Relaxed structures: GaB2P3

In GaB2P3, every P atom was replaced by N, As or Sb. Each began in the structure of GaB2P3, and the atoms and the lattice relaxed within its symmetry.

GaB2P3 (P3m1), relaxed in rMS-RPBEl (VASP):
{"group": "P3m1", "cell": {"a": 3.419, "c": 8.559}, "sites": [["B", "1a", 0, 0, 0.9831], ["B", "1c", "2/3", "1/3", 0.6794], ["Ga", "1b", "1/3", "2/3", 0.3299], ["P", "1a", 0, 0, 0.7522], ["P", "1b", "1/3", "2/3", 0.056], ["P", "1c", "2/3", "1/3", 0.4493]]}

GaB2P3 (P3m1), relaxed in HSE12 (our DFT code):
{"group": "P3m1", "cell": {"a": 3.401, "c": 8.521}, "sites": [["B", "1a", 0, 0, 0.9827], ["B", "1c", "2/3", "1/3", 0.6801], ["Ga", "1b", "1/3", "2/3", 0.3291], ["P", "1a", 0, 0, 0.7525], ["P", "1b", "1/3", "2/3", 0.0551], ["P", "1c", "2/3", "1/3", 0.4504]]}

GaB2N3 (P3m1), relaxed in rMS-RPBEl (VASP):
{"group": "P3m1", "cell": {"a": 2.783, "c": 6.928}, "sites": [["B", "1a", 0, 0, 0.9769], ["B", "1c", "2/3", "1/3", 0.6769], ["Ga", "1b", "1/3", "2/3", 0.3312], ["N", "1a", 0, 0, 0.7544], ["N", "1b", "1/3", "2/3", 0.0516], ["N", "1c", "2/3", "1/3", 0.459]]}

GaB2N3 (P3m1), relaxed in HSE06 (our DFT code):
{"group": "P3m1", "cell": {"a": 2.765, "c": 6.865}, "sites": [["B", "1a", 0, 0, 0.9765], ["B", "1c", "2/3", "1/3", 0.677], ["Ga", "1b", "1/3", "2/3", 0.3317], ["N", "1a", 0, 0, 0.7544], ["N", "1b", "1/3", "2/3", 0.0514], ["N", "1c", "2/3", "1/3", 0.459]]}

GaB2N3 (P3m1), relaxed in HSE12 (our DFT code):
{"group": "P3m1", "cell": {"a": 2.761, "c": 6.852}, "sites": [["B", "1a", 0, 0, 0.9766], ["B", "1c", "2/3", "1/3", 0.677], ["Ga", "1b", "1/3", "2/3", 0.3318], ["N", "1a", 0, 0, 0.7543], ["N", "1b", "1/3", "2/3", 0.0516], ["N", "1c", "2/3", "1/3", 0.4588]]}

GaB2As3 (P3m1), relaxed in rMS-RPBEl (VASP):
{"group": "P3m1", "cell": {"a": 3.599, "c": 8.979}, "sites": [["As", "1a", 0, 0, 0.7517], ["As", "1b", "1/3", "2/3", 0.0581], ["As", "1c", "2/3", "1/3", 0.4467], ["B", "1a", 0, 0, 0.9842], ["B", "1c", "2/3", "1/3", 0.6784], ["Ga", "1b", "1/3", "2/3", 0.3309]]}

GaB2As3 (P3m1), relaxed in HSE06 (our DFT code):
{"group": "P3m1", "cell": {"a": 3.574, "c": 8.931}, "sites": [["As", "1a", 0, 0, 0.752], ["As", "1b", "1/3", "2/3", 0.0572], ["As", "1c", "2/3", "1/3", 0.4479], ["B", "1a", 0, 0, 0.9839], ["B", "1c", "2/3", "1/3", 0.679], ["Ga", "1b", "1/3", "2/3", 0.33]]}

GaB2As3 (P3m1), relaxed in HSE12 (our DFT code):
{"group": "P3m1", "cell": {"a": 3.568, "c": 8.916}, "sites": [["As", "1a", 0, 0, 0.7519], ["As", "1b", "1/3", "2/3", 0.0573], ["As", "1c", "2/3", "1/3", 0.4478], ["B", "1a", 0, 0, 0.9839], ["B", "1c", "2/3", "1/3", 0.679], ["Ga", "1b", "1/3", "2/3", 0.33]]}

GaB2Sb3 (P3m1), relaxed in LDA (VASP):
{"group": "P3m1", "cell": {"a": 3.852, "c": 9.661}, "sites": [["B", "1a", 0, 0, 0.9863], ["B", "1c", "2/3", "1/3", 0.6794], ["Ga", "1b", "1/3", "2/3", 0.3277], ["Sb", "1a", 0, 0, 0.7519], ["Sb", "1b", "1/3", "2/3", 0.0595], ["Sb", "1c", "2/3", "1/3", 0.4453]]}

GaB2Sb3 (P3m1), relaxed in rMS-RPBEl (VASP):
{"group": "P3m1", "cell": {"a": 3.913, "c": 9.812}, "sites": [["B", "1a", 0, 0, 0.9859], ["B", "1c", "2/3", "1/3", 0.6792], ["Ga", "1b", "1/3", "2/3", 0.3286], ["Sb", "1a", 0, 0, 0.7518], ["Sb", "1b", "1/3", "2/3", 0.0598], ["Sb", "1c", "2/3", "1/3", 0.4449]]}

GaB2Sb3 (P3m1), relaxed in HSE06 (our DFT code):
{"group": "P3m1", "cell": {"a": 3.889, "c": 9.718}, "sites": [["B", "1a", 0, 0, 0.9855], ["B", "1c", "2/3", "1/3", 0.6791], ["Ga", "1b", "1/3", "2/3", 0.3293], ["Sb", "1a", 0, 0, 0.7516], ["Sb", "1b", "1/3", "2/3", 0.0592], ["Sb", "1c", "2/3", "1/3", 0.4452]]}

GaB2Sb3 (P3m1), relaxed in HSE12 (our DFT code):
{"group": "P3m1", "cell": {"a": 3.883, "c": 9.7}, "sites": [["B", "1a", 0, 0, 0.9856], ["B", "1c", "2/3", "1/3", 0.6791], ["Ga", "1b", "1/3", "2/3", 0.3293], ["Sb", "1a", 0, 0, 0.7516], ["Sb", "1b", "1/3", "2/3", 0.0593], ["Sb", "1c", "2/3", "1/3", 0.4451]]}

GaB2As3 (P3m1), held on the lattice of GaB2P3, relaxed in rMS-RPBEl (VASP):
{"group": "P3m1", "cell": {"a": 3.419, "c": 8.558}, "sites": [["As", "1a", 0, 0, 0.7517], ["As", "1b", "1/3", "2/3", 0.0568], ["As", "1c", "2/3", "1/3", 0.4488], ["B", "1a", 0, 0, 0.9859], ["B", "1c", "2/3", "1/3", 0.6813], ["Ga", "1b", "1/3", "2/3", 0.3255]]}

GaB2As3 (P3m1), held on the lattice of GaB2P3, relaxed in HSE06 (our DFT code):
{"group": "P3m1", "cell": {"a": 3.405, "c": 8.531}, "sites": [["As", "1a", 0, 0, 0.752], ["As", "1b", "1/3", "2/3", 0.0559], ["As", "1c", "2/3", "1/3", 0.4498], ["B", "1a", 0, 0, 0.9854], ["B", "1c", "2/3", "1/3", 0.6815], ["Ga", "1b", "1/3", "2/3", 0.3255]]}

GaB2As3 (P3m1), held on the lattice of GaB2P3, relaxed in HSE12 (our DFT code):
{"group": "P3m1", "cell": {"a": 3.401, "c": 8.519}, "sites": [["As", "1a", 0, 0, 0.7519], ["As", "1b", "1/3", "2/3", 0.0559], ["As", "1c", "2/3", "1/3", 0.4497], ["B", "1a", 0, 0, 0.9854], ["B", "1c", "2/3", "1/3", 0.6815], ["Ga", "1b", "1/3", "2/3", 0.3256]]}
